Relaxed structures: Ga4AlP5

In Ga4AlP5, every P atom was replaced by N, As or Sb. Each began in the structure of Ga4AlP5, and the atoms and the lattice relaxed within its symmetry.

Ga4AlN5 (I-4m2), relaxed in PBE:
{"group": "I-4m2", "cell": {"a": 3.198, "c": 22.563}, "sites": [["Al", "2b", 0, 0, 0.5], ["Ga", "4e", 0, 0, 0.0978], ["Ga", "4e", 0, 0, 0.3007], ["N", "2c", 0, 0.5, 0.25], ["N", "4f", 0, 0.5, 0.0466], ["N", "4f", 0, 0.5, 0.6486]]}

Ga4AlAs5 (I-4m2), held on the lattice of Ga4AlP5, relaxed in PBE:
{"group": "I-4m2", "cell": {"a": 3.896, "c": 27.511}, "sites": [["Al", "2b", 0, 0, 0.5], ["As", "2c", 0, 0.5, 0.25], ["As", "4f", 0, 0.5, 0.0498], ["As", "4f", 0, 0.5, 0.65], ["Ga", "4e", 0, 0, 0.1], ["Ga", "4e", 0, 0, 0.3]]}
